Relaxed structures: LiGeNbO5

One point defect at a time was put into LiGeNbO5: O vacancy (site 1 of 4); Nb vacancy; Li-on-Nb antisite. The perfect cell has 32 atoms. Its lattice was held, and the atoms relaxed.

LiGeNbO5 (Pnma), relaxed in PBE (VASP):
{"group": "Pnma", "cell": {"a": 7.86, "b": 6.77, "c": 7.606}, "sites": [["Ge", "4c", 0.1306, 0.75, 0.6312], ["Li", "4a", 0, 0, 0], ["Nb", "4c", 0.1619, 0.25, 0.7269], ["O", "4c", 0.0557, 0.25, 0.5014], ["O", "4c", 0.1167, 0.75, 0.1629], ["O", "4c", 0.1842, 0.25, 0.9983], ["O", "8d", 0.124, 0.5394, 0.7667]]}

A neutral O vacancy (site 1 of 4) in LiGeNbO5 (Pnma), 32-atom cell, relaxed in PBE (VASP):
31
Lattice="0 6.7699 0 0 0 7.6061 7.8597 0 0" pbc="T T T"
O 3.494 5.05 0.022
O 6.433 5.149 0.011
Li 7.696 0.159 0.087
Ge 2.917 1.564 0.95
O 0.893 5.066 1.222
O 6.848 0.281 1.807
O 6.897 3.124 1.751
Nb 2.627 4.997 1.756
O 2.898 3.026 1.925
O 2.965 0.199 2.042
Nb 6.614 5.084 2.157
O 4.857 5.012 2.607
Ge 6.829 1.721 2.809
O 2.46 4.973 3.739
Li 4.02 6.628 3.731
O 0.428 1.694 3.825
O 5.357 1.692 3.805
Li 3.9 3.356 3.814
O 7.476 5.098 3.803
Ge 1.097 5.471 4.914
O 2.994 1.775 5.087
Nb 1.243 1.933 5.536
O 4.856 6.46 5.546
O 4.992 3.605 5.64
O 0.98 3.751 5.839
Nb 5.21 1.641 5.852
O 6.996 1.516 6.28
Ge 4.96 5.067 6.64
O 1.481 1.428 7.487
O 4.403 1.594 7.577
Li 7.82 3.701 7.604

A neutral Li-on-Nb antisite in LiGeNbO5 (Pnma), 32-atom cell, spin-polarized, relaxed in PBE (VASP):
32
Lattice="0 6.7699 0 0 0 7.6061 7.8597 0 0" pbc="T T T"
O 1.25 1.692 0.268
Ge 2.786 1.692 1.053
O 0.935 5.077 1.241
Nb 2.676 5.077 1.701
O 6.883 0.274 1.786
O 6.883 3.111 1.786
O 3.054 0.25 2.037
O 3.054 3.135 2.037
Nb 6.636 5.077 2.014
O 4.889 5.077 2.538
Ge 6.926 1.692 2.831
Li 4.105 3.547 3.69
O 7.46 5.077 3.731
Li 4.105 6.608 3.69
O 0.527 1.692 3.843
O 5.418 1.692 3.809
O 2.53 5.077 3.756
Ge 1.06 5.077 4.752
O 3.015 1.692 5.453
O 4.897 3.662 5.518
O 4.897 6.493 5.518
Li 1.101 1.692 5.721
O 0.935 3.626 5.75
O 0.935 6.529 5.75
Nb 5.214 1.692 5.813
O 6.817 1.692 6.567
Ge 4.94 5.077 6.575
Li 7.848 0.208 7.543
O 4.131 1.692 7.45
Li 7.848 3.177 7.543
O 3.472 5.077 7.563
O 6.39 5.077 7.586
